Relaxed structures: Ba2ZrTiO6

Biaxial strain was applied to Ba2ZrTiO6 in the (110) plane. Positive strain is tensile. The atoms and the rest of the lattice relaxed, so that the only stress is the imposed one.

Ba2ZrTiO6 (P4/mmm), -2% biaxial strain in the (110) plane, relaxed in PBE (VASP):
{"group": "Cmmm", "cell": {"a": 5.756, "b": 5.948, "c": 8.07}, "sites": [["Ba", "4l", 0, 0.5, 0.2402], ["O", "4e", 0.25, 0.25, 0], ["O", "4f", 0.25, 0.25, 0.5], ["O", "4k", 0, 0, 0.2387], ["Ti", "2a", 0, 0, 0], ["Zr", "2d", 0, 0, 0.5]]}

Ba2ZrTiO6 (P4/mmm), -1% biaxial strain in the (110) plane, relaxed in PBE (VASP):
{"group": "Cmmm", "cell": {"a": 5.814, "b": 5.91, "c": 8.152}, "sites": [["Ba", "4l", 0, 0.5, 0.2398], ["O", "4e", 0.25, 0.25, 0], ["O", "4f", 0.25, 0.25, 0.5], ["O", "4k", 0, 0, 0.2385], ["Ti", "2a", 0, 0, 0], ["Zr", "2d", 0, 0, 0.5]]}

Ba2ZrTiO6 (P4/mmm), +1% biaxial strain in the (110) plane, relaxed in PBE (VASP):
{"group": "Cmmm", "cell": {"a": 5.837, "b": 5.932, "c": 8.317}, "sites": [["Ba", "4l", 0, 0.5, 0.2611], ["O", "4e", 0.25, 0.25, 0], ["O", "4f", 0.25, 0.25, 0.5], ["O", "4k", 0, 0, 0.2619], ["Ti", "2d", 0, 0, 0.5], ["Zr", "2a", 0, 0, 0]]}

Ba2ZrTiO6 (P4/mmm), +2% biaxial strain in the (110) plane, relaxed in PBE (VASP):
{"group": "Cmmm", "cell": {"a": 5.803, "b": 5.991, "c": 8.4}, "sites": [["Ba", "4l", 0, 0.5, 0.2616], ["O", "4e", 0.25, 0.25, 0], ["O", "4f", 0.25, 0.25, 0.5], ["O", "4k", 0, 0, 0.2622], ["Ti", "2d", 0, 0, 0.5], ["Zr", "2a", 0, 0, 0]]}

Ba2ZrTiO6 (P4/mmm), +2% biaxial strain in the (110) plane, other dimensions held, relaxed in PBE (VASP):
{"group": "Cmmm", "cell": {"a": 5.873, "b": 5.991, "c": 8.4}, "sites": [["Ba", "4l", 0, 0.5, 0.2618], ["O", "4e", 0.25, 0.25, 0], ["O", "4f", 0.25, 0.25, 0.5], ["O", "4k", 0, 0, 0.2623], ["Ti", "2d", 0, 0, 0.5], ["Zr", "2a", 0, 0, 0]]}
